Relaxed structures: NiCuAl5

One point defect at a time was put into NiCuAl5: Al vacancy (site 3 of 5); Ni-on-Cu antisite. The perfect cell has 28 atoms. Its lattice was held, and the atoms relaxed.

NiCuAl5 (R3m), relaxed in r2SCAN+rVV10:
{"group": "R3m", "cell": {"a": 2.762, "c": 44.68}, "sites": [["Al", "3a", 0, 0, 0.1463], ["Al", "3a", 0, 0, 0.283], ["Al", "3a", 0, 0, 0.4274], ["Al", "3a", 0, 0, 0.708], ["Al", "3a", 0, 0, 0.8656], ["Cu", "3a", 0, 0, 0.9958], ["Ni", "3a", 0, 0, 0.5741]]}

A neutral Al vacancy (site 3 of 5) in NiCuAl5 (R3m), 28-atom cell, relaxed in PBEsol:
{"group": "R3m", "cell": {"a": 5.548, "c": 44.766}, "sites": [["Al", "3a", 0, 0, 0.2829], ["Al", "3a", 0, 0, 0.4274], ["Al", "3a", 0, 0, 0.7085], ["Al", "3a", 0, 0, 0.866], ["Al", "9b", 0.0006, 0.5003, 0.8652], ["Al", "9b", 0.0006, 0.5003, 0.1468], ["Al", "9b", 0.0006, 0.5003, 0.7075], ["Al", "9b", 0.0007, 0.5003, 0.2827], ["Al", "9b", 0.1696, 0.3393, 0.7615], ["Cu", "3a", 0, 0, 0.9953], ["Cu", "9b", 0.1677, 0.3354, 0.3288], ["Ni", "3a", 0, 0, 0.5736], ["Ni", "9b", 0.1668, 0.3337, 0.9074]]}

A neutral Al vacancy (site 3 of 5) in NiCuAl5 (R3m), 28-atom cell, relaxed in r2SCAN+rVV10:
{"group": "R3m", "cell": {"a": 5.524, "c": 44.68}, "sites": [["Al", "3a", 0, 0, 0.2829], ["Al", "3a", 0, 0, 0.4276], ["Al", "3a", 0, 0, 0.7089], ["Al", "3a", 0, 0, 0.8655], ["Al", "9b", 0.0002, 0.5001, 0.8649], ["Al", "9b", 0.0006, 0.5003, 0.2828], ["Al", "9b", 0.0006, 0.5003, 0.708], ["Al", "9b", 0.0008, 0.5004, 0.1465], ["Al", "9b", 0.1695, 0.339, 0.7614], ["Cu", "3a", 0, 0, 0.9956], ["Cu", "9b", 0.1675, 0.335, 0.3291], ["Ni", "3a", 0, 0, 0.5735], ["Ni", "9b", 0.0002, 0.5001, 0.5739]]}

A neutral Ni-on-Cu antisite in NiCuAl5 (R3m), 28-atom cell, relaxed in PBEsol:
{"group": "R3m", "cell": {"a": 5.548, "c": 44.766}, "sites": [["Al", "3a", 0, 0, 0.1462], ["Al", "3a", 0, 0, 0.2828], ["Al", "3a", 0, 0, 0.4266], ["Al", "3a", 0, 0, 0.7076], ["Al", "3a", 0, 0, 0.8661], ["Al", "9b", 0.0005, 0.5003, 0.1463], ["Al", "9b", 0.0026, 0.5013, 0.7065], ["Al", "9b", 0.1669, 0.3337, 0.7601], ["Al", "9b", 0.1669, 0.3338, 0.1997], ["Al", "9b", 0.1685, 0.337, 0.6172], ["Cu", "9b", 0.167, 0.3339, 0.3288], ["Ni", "3a", 0, 0, 0.5751], ["Ni", "3a", 0, 0, 0.9958], ["Ni", "9b", 0.0017, 0.5009, 0.5746]]}

A neutral Ni-on-Cu antisite in NiCuAl5 (R3m), 28-atom cell, relaxed in r2SCAN+rVV10:
{"group": "R3m", "cell": {"a": 5.524, "c": 44.68}, "sites": [["Al", "3a", 0, 0, 0.1461], ["Al", "3a", 0, 0, 0.2828], ["Al", "3a", 0, 0, 0.4267], ["Al", "3a", 0, 0, 0.7081], ["Al", "3a", 0, 0, 0.8657], ["Al", "9b", 0.0005, 0.5002, 0.1462], ["Al", "9b", 0.0026, 0.5013, 0.7069], ["Al", "9b", 0.1669, 0.3337, 0.7603], ["Al", "9b", 0.1669, 0.3338, 0.1993], ["Al", "9b", 0.1685, 0.3369, 0.6172], ["Cu", "9b", 0.1669, 0.3337, 0.3291], ["Ni", "3a", 0, 0, 0.5748], ["Ni", "3a", 0, 0, 0.996], ["Ni", "9b", 0.0015, 0.5008, 0.5744]]}
